Relaxed structures: In2Ga2AlN5

In In2Ga2AlN5, every Al atom was replaced by B, Ti or Sb. Each began in the structure of In2Ga2AlN5, and the atoms and the lattice relaxed within its symmetry.

In2Ga2BN5 (R3m), unstable to distortion according to a learned potential, relaxed in r2SCAN:
{"group": "R3m", "cell": {"a": 3.221, "c": 39.875}, "sites": [["B", "3a", 0, 0, 0.9937], ["Ga", "3a", 0, 0, 0.6067], ["Ga", "3a", 0, 0, 0.7984], ["In", "3a", 0, 0, 0.2021], ["In", "3a", 0, 0, 0.3938], ["N", "3a", 0, 0, 0.1485], ["N", "3a", 0, 0, 0.34], ["N", "3a", 0, 0, 0.5593], ["N", "3a", 0, 0, 0.7509], ["N", "3a", 0, 0, 0.9566]]}

In2Ga2BN5 (R3m), unstable to distortion according to a learned potential, relaxed in PBEsol:
{"group": "R3m", "cell": {"a": 3.211, "c": 39.868}, "sites": [["B", "3a", 0, 0, 0.994], ["Ga", "3a", 0, 0, 0.6067], ["Ga", "3a", 0, 0, 0.7983], ["In", "3a", 0, 0, 0.202], ["In", "3a", 0, 0, 0.3937], ["N", "3a", 0, 0, 0.1485], ["N", "3a", 0, 0, 0.3399], ["N", "3a", 0, 0, 0.5593], ["N", "3a", 0, 0, 0.7509], ["N", "3a", 0, 0, 0.9568]]}

In2Ga2TiN5 (R3m), spin-polarized, relaxed in PBEsol:
{"group": "R3m", "cell": {"a": 3.329, "c": 41.088}, "sites": [["Ga", "3a", 0, 0, 0.6014], ["Ga", "3a", 0, 0, 0.8002], ["In", "3a", 0, 0, 0.2007], ["In", "3a", 0, 0, 0.3994], ["N", "3a", 0, 0, 0.1479], ["N", "3a", 0, 0, 0.3454], ["N", "3a", 0, 0, 0.5549], ["N", "3a", 0, 0, 0.7531], ["N", "3a", 0, 0, 0.9496], ["Ti", "3a", 0, 0, 0.9975]]}

In2Ga2SbN5 (R3m), unstable to distortion according to a learned potential, relaxed in PBEsol:
{"group": "R3m", "cell": {"a": 3.36, "c": 43.553}, "sites": [["Ga", "3a", 0, 0, 0.198], ["Ga", "3a", 0, 0, 0.405], ["In", "3a", 0, 0, 0.5945], ["In", "3a", 0, 0, 0.8014], ["N", "3a", 0, 0, 0.0594], ["N", "3a", 0, 0, 0.2425], ["N", "3a", 0, 0, 0.4495], ["N", "3a", 0, 0, 0.6446], ["N", "3a", 0, 0, 0.8516], ["Sb", "3a", 0, 0, 0.0035]]}

In2Ga2TiN5 (R3m), held on the lattice of In2Ga2AlN5, spin-polarized, relaxed in r2SCAN:
{"group": "R3m", "cell": {"a": 3.297, "c": 40.829}, "sites": [["Ga", "3a", 0, 0, 0.1998], ["Ga", "3a", 0, 0, 0.3988], ["In", "3a", 0, 0, 0.6005], ["In", "3a", 0, 0, 0.7995], ["N", "3a", 0, 0, 0.0508], ["N", "3a", 0, 0, 0.2466], ["N", "3a", 0, 0, 0.4451], ["N", "3a", 0, 0, 0.654], ["N", "3a", 0, 0, 0.8521], ["Ti", "3a", 0, 0, 0.0027]]}

In2Ga2TiN5 (R3m), held on the lattice of In2Ga2AlN5, spin-polarized, relaxed in PBEsol:
{"group": "R3m", "cell": {"a": 3.296, "c": 40.767}, "sites": [["Ga", "3a", 0, 0, 0.1998], ["Ga", "3a", 0, 0, 0.3985], ["In", "3a", 0, 0, 0.6008], ["In", "3a", 0, 0, 0.7995], ["N", "3a", 0, 0, 0.0505], ["N", "3a", 0, 0, 0.2468], ["N", "3a", 0, 0, 0.4451], ["N", "3a", 0, 0, 0.6544], ["N", "3a", 0, 0, 0.8521], ["Ti", "3a", 0, 0, 0.0025]]}
